Computed properties of Rb2PbCd2S4 (C2/m)

Rb2PbCd2S4 was derived from Rb2PbCd2Se4 (C2/m) by replacing Se by S.

Structure relaxed by HSE06 in our DFT code. Relaxed separately: r2SCAN (our DFT code) and the machine-learned potential PET-MAD-S 1.6.

Computing times, on virtual CPUs of a shared AMD EPYC server
Method | k-points | One run
HSE06 (our DFT code) | 4×2×4 | 42 s on 2 CPUs
r2SCAN (our DFT code) | 6×4×6 | 79 s on 1 CPU
HLE17 (VASP) | 6×4×6 | not given
HISS (our DFT code) | 4×2×4 | 48 s on 2 CPUs
PET-MAD-S 1.6 | n/a | under 1 s on 1 CPU
One run is the wall time to compute the 9-atom cell from scratch, at fixed geometry with those k-points, plus any analysis of its bands, orbitals and charges, which differs between methods. Semilocal runs correct the energies, forces and stresses of HSE06 (our DFT code) and HISS (our DFT code) for a coarse k-mesh, and a single run's time leaves them out.

Spin-orbit coupling is left out of the properties listed below, though the crystal holds Pb. The formation energy's elemental references include the S8 molecule. The HSE06 k-mesh is coarse, which can put its gap about 0.05 eV off.

Property | HSE06 | r2SCAN | PET-MAD-S 1.6
Band gap (eV) | 2.43 | 1.96 | n/a
Formation energy (eV/atom) | −0.897 | −1.002 | −1.019
Volume per atom (Å³) | 28.96 | 28.66 | 28.70
Bulk modulus (GPa) | n/a | n/a | 29
Harmonic-mean electron mass (m_e) | n/a | 0.532 | n/a
Harmonic-mean hole mass (m_e) | n/a | 1.21 | n/a

In HSE06 the gap is indirect.

At 0 K, HSE06 finds no imaginary vibration at the zone centre, though the hybrid HISS in our DFT code finds a vibration that is very soft or unstable.

The crystal is monoclinic (C2/m). Its primitive cell in JSON:
{"lattice_angstrom": [[4.2617, 0.0, 0.0], [0.0, 7.9679, -0.0231], [-2.1308, -2.6654, 7.6848]], "species": ["S", "S", "S", "S", "Rb", "Rb", "Cd", "Cd", "Pb"], "fractional": [[0.2079, 0.1763, 0.4159], [0.7921, 0.8237, 0.5841], [0.478, 0.2422, 0.9559], [0.522, 0.7578, 0.0441], [0.1229, 0.5356, 0.2458], [0.8771, 0.4644, 0.7542], [0.3304, 0.0191, 0.6607], [0.6696, 0.9809, 0.3393], [0.0, 0.0, 0.0]]}